Relaxed structures: AuSn2In2

In AuSn2In2, one Au atom in 6 (site 1 of 2) was replaced by Li or Ag. All runs used one cell of 30 atoms, in which the atoms and the lattice relaxed.

AuSn2In2 (C2), relaxed in r2SCAN:
{"group": "C2", "cell": {"a": 6.533, "b": 11.974, "c": 6.42, "beta": 90.02}, "sites": [["Au", "2a", 0, 0.0002, 0], ["Au", "2b", 0, 0.5, 0.5], ["In", "4c", 0.1698, 0.6328, 0.8312], ["In", "4c", 0.1704, 0.367, 0.1694], ["Sn", "4c", 0.1689, 0.8689, 0.3332], ["Sn", "4c", 0.1691, 0.1311, 0.6665]]}

AuSn2In2 (C2), relaxed in PBEsol:
{"group": "C2", "cell": {"a": 6.5, "b": 11.748, "c": 6.408, "beta": 90.08}, "sites": [["Au", "2a", 0, 0.0003, 0], ["Au", "2b", 0, 0.4999, 0.5], ["In", "4c", 0.1659, 0.6326, 0.832], ["In", "4c", 0.1664, 0.3673, 0.1683], ["Sn", "4c", 0.1662, 0.8701, 0.3329], ["Sn", "4c", 0.1666, 0.1299, 0.667]]}

Li substituting for Au (site 1 of 2) in AuSn2In2 (C2), 1 in 6, relaxed in r2SCAN:
{"group": "C2", "cell": {"a": 14.376, "b": 12.027, "c": 9.148, "beta": 107.78}, "sites": [["Au", "2b", 0, 0.0007, 0.5], ["Au", "4c", 0.1652, 0.5001, 0.3292], ["Au", "4c", 0.1665, 0.4999, 0.8298], ["In", "4c", 0.0003, 0.3676, 0.8303], ["In", "4c", 0.0533, 0.134, 0.2782], ["In", "4c", 0.1156, 0.634, 0.0529], ["In", "4c", 0.1661, 0.8662, 0.5185], ["In", "4c", 0.167, 0.8665, 0.1724], ["In", "4c", 0.2183, 0.6307, 0.6048], ["Li", "2a", 0, 0.0005, 0], ["Sn", "4c", 0.0013, 0.6333, 0.6677], ["Sn", "4c", 0.05, 0.8692, 0.7787], ["Sn", "4c", 0.1125, 0.3669, 0.5541], ["Sn", "4c", 0.1656, 0.1314, 0.0077], ["Sn", "4c", 0.1667, 0.1318, 0.667], ["Sn", "4c", 0.2228, 0.3678, 0.1054]]}

Li substituting for Au (site 1 of 2) in AuSn2In2 (C2), 1 in 6, relaxed in PBEsol:
{"group": "C2", "cell": {"a": 14.334, "b": 11.773, "c": 9.108, "beta": 107.58}, "sites": [["Au", "2b", 0, 0.0002, 0.5], ["Au", "4c", 0.1653, 0.5001, 0.3289], ["Au", "4c", 0.1657, 0.4996, 0.8304], ["In", "4c", 0.0008, 0.3669, 0.8331], ["In", "4c", 0.0558, 0.1324, 0.2796], ["In", "4c", 0.1134, 0.6347, 0.0516], ["In", "4c", 0.1656, 0.8668, 0.5126], ["In", "4c", 0.1669, 0.8687, 0.1739], ["In", "4c", 0.2201, 0.6304, 0.6073], ["Li", "2a", 0, 0.0009, 0], ["Sn", "4c", 0.0001, 0.6327, 0.6667], ["Sn", "4c", 0.052, 0.8715, 0.7818], ["Sn", "4c", 0.1114, 0.3683, 0.5522], ["Sn", "4c", 0.1647, 0.1285, 0.0058], ["Sn", "4c", 0.1674, 0.1305, 0.6693], ["Sn", "4c", 0.2235, 0.3684, 0.1078]]}

Ag substituting for Au (site 1 of 2) in AuSn2In2 (C2), 1 in 6, relaxed in r2SCAN:
{"group": "C2", "cell": {"a": 14.408, "b": 12.005, "c": 9.164, "beta": 107.67}, "sites": [["Ag", "2a", 0, 0.0006, 0], ["Au", "2b", 0, 0.0004, 0.5], ["Au", "4c", 0.1662, 0.4999, 0.8322], ["Au", "4c", 0.1664, 0.5002, 0.3323], ["In", "4c", 0.0004, 0.3674, 0.1699], ["In", "4c", 0.0536, 0.1339, 0.2783], ["In", "4c", 0.1134, 0.6329, 0.0558], ["In", "4c", 0.1667, 0.8668, 0.5083], ["In", "4c", 0.1674, 0.8662, 0.1664], ["In", "4c", 0.2197, 0.6319, 0.6084], ["Sn", "4c", 0.0007, 0.6313, 0.6675], ["Sn", "4c", 0.0533, 0.8681, 0.7754], ["Sn", "4c", 0.1122, 0.3683, 0.5561], ["Sn", "4c", 0.1663, 0.1314, 0.6662], ["Sn", "4c", 0.1683, 0.1321, 0.004], ["Sn", "4c", 0.2222, 0.369, 0.1088]]}

Ag substituting for Au (site 1 of 2) in AuSn2In2 (C2), 1 in 6, relaxed in PBEsol:
{"group": "C2", "cell": {"a": 14.367, "b": 11.775, "c": 9.118, "beta": 107.65}, "sites": [["Ag", "2a", 0, 0.0005, 0], ["Au", "2b", 0, 0, 0.5], ["Au", "4c", 0.1661, 0.4997, 0.8325], ["Au", "4c", 0.1664, 0.5002, 0.3323], ["In", "4c", 0.0005, 0.3672, 0.8329], ["In", "4c", 0.0553, 0.1332, 0.2799], ["In", "4c", 0.1118, 0.6331, 0.054], ["In", "4c", 0.1659, 0.8671, 0.504], ["In", "4c", 0.1678, 0.8672, 0.1686], ["In", "4c", 0.2213, 0.6319, 0.6108], ["Sn", "4c", 0.0002, 0.6304, 0.3335], ["Sn", "4c", 0.0546, 0.8696, 0.7778], ["Sn", "4c", 0.1113, 0.3694, 0.5543], ["Sn", "4c", 0.167, 0.1302, 0.6673], ["Sn", "4c", 0.1671, 0.1304, 0.0022], ["Sn", "4c", 0.2228, 0.3699, 0.1108]]}
